ScPdCoGa (F-43m)

ScPdCoGa was built from ScIrCoGa (F-43m) by replacing Ir by Pd.

Method
Our DFT code relaxed the cell in r2SCAN, with our DFT code's soft PAW datasets, plane waves to 500 eV, Gaussian smearing of 0.1 eV. A copy was also relaxed with the hybrid HSE06 (our DFT code) and PBEsol (our DFT code).

Computing times, on virtual CPUs of a shared AMD EPYC server
Method | k-points | One run
r2SCAN (our DFT code) | 11×11×11 | 58 s on 1 CPU
PBEsol (our DFT code) | 11×11×11 | 39 s on 1 CPU
LAK (VASP) | 11×11×11 | not given
HSE06 (our DFT code) | 9×9×9 | 89 s on 8 CPUs
One run is the wall time to compute the 4-atom cell from scratch, at fixed geometry with those k-points, plus any analysis of its bands, orbitals and charges, which differs between methods.

r2SCAN tends to overstate a metal's moments. The plasma energy is the unscreened one, from the bands' slopes on the Fermi surface, which was sampled on a fine grid of its own, and not on the k-mesh. It is not the plasmon's energy, which is shifted by transitions between bands. Among metals that have been measured, Drude fits to optical data mostly come within 10% of such values for simple and noble metals. They are up to about 40% lower for transition metals and their compounds, and lower still for strongly correlated ones. HSE06 tends to make a metal's bands too wide and its moments too large, so a GGA is often nearer to measurement. Bulk ScPdCoGa was computed with parallel spins. At its relaxed geometry under PBEsol, the lower of two antiparallel starts ends about 15 meV per magnetic atom lower, so the moment, gap and stability given are not the ground state's. That test may not hold for r2SCAN, which finds much larger moments.

Structure
The crystal is cubic (F-43m). Its primitive cell in fractional coordinates:
a, b, c = 4.377, 4.377, 4.377 Å; α, β, γ = 60°, 60°, 60°
Sc 0 0 0
Co 0.75 0.75 0.75
Ga 0.5 0.5 0.5
Pd 0.25 0.25 0.25

Properties
Property | r2SCAN | HSE06 | PBEsol
Formation energy (eV/atom) | −0.636 | −0.831 | −0.616
Spin moment per atom (μB) | 0.27 | 0.31 | 0.20
Volume per atom (Å³) | 14.83 | 15.27 | 14.27
Drude plasma energy (mean over directions), in eV | 4.58 | n/a | 4.50

It has no band gap in r2SCAN. It has none in HSE06 either.

Stability
At 0 K, r2SCAN finds no imaginary vibration at the zone centre, though the machine-learned potential SevenNet-0 finds almost no stiffness against one strain.